Crystal record: HfSn3TeS7 (Pm)

This crystal was modelled from ZrSn3S8 (P2/m; itself made from SnS2 by substitution) by replacing 12.5% of the S by Te in an ordered pattern, then replacing Zr by Hf.

How was it computed?
Structure relaxed by r2SCAN+D3(BJ) in the program VASP. Relaxed separately: rev-vdW-DF2 (VASP).

Computing times, on virtual CPUs of a shared Intel Xeon server
Method | k-points | One run
r2SCAN+D3(BJ) (VASP) | 4×9×4 | not given
r2SCAN+D3(BJ) (GPAW) | 4×9×4 | 4.8 min on 8 CPUs
rev-vdW-DF2 (VASP) | 4×9×4 | not given
MS-PBEl (VASP) | 4×9×4 | not given
HSE06+D3(BJ) (VASP) | 4×8×4 | not given
One run is the wall time to compute the 12-atom cell from scratch, at fixed geometry with those k-points, plus any analysis of its bands, orbitals and charges, which differs between methods. HSE06+D3(BJ) (VASP) takes its exact exchange from every second k-point along each axis.

The formation energy's elemental references include the S8 molecule. The density of states is a broadened average over interpolated bands, and can be 20% or more from the value at the Fermi level itself.

Where are the atoms?
The crystal is monoclinic, Pm (No. 6), with a = 8.935 Å, b = 3.655 Å, c = 8.963 Å, β = 92.8°. Its sites are Te 1b (0.522, 1/2, 0.688); S 1b (0.452, 1/2, 0.287), 1a (0.806, 0, 0.464), 1a (0.702, 0, 0.042), 1b (0.048, 1/2, 0.216), 1b (0.966, 1/2, 0.784), 1a (0.295, 0, 0.973), 1a (0.196, 0, 0.533); Hf 1b (0.997, 1/2, 0.493); Sn 1a (0.769, 0, 0.761), 1a (0.249, 0, 0.252), 1b (0.497, 1/2, 0.007).

What does the calculation predict?
Property | r2SCAN+D3(BJ) | rev-vdW-DF2
Formation energy (eV/atom) | −0.802 | −0.718
Volume per atom (Å³) | 24.37 | 24.27
Density of states within 0.4 eV of E_F (states/eV per atom) | 0.11 | 0.13

It has no band gap in r2SCAN+D3(BJ), and the states at the Fermi level are mainly Sn s, Te p and S p. It has none in HSE06+D3(BJ) either.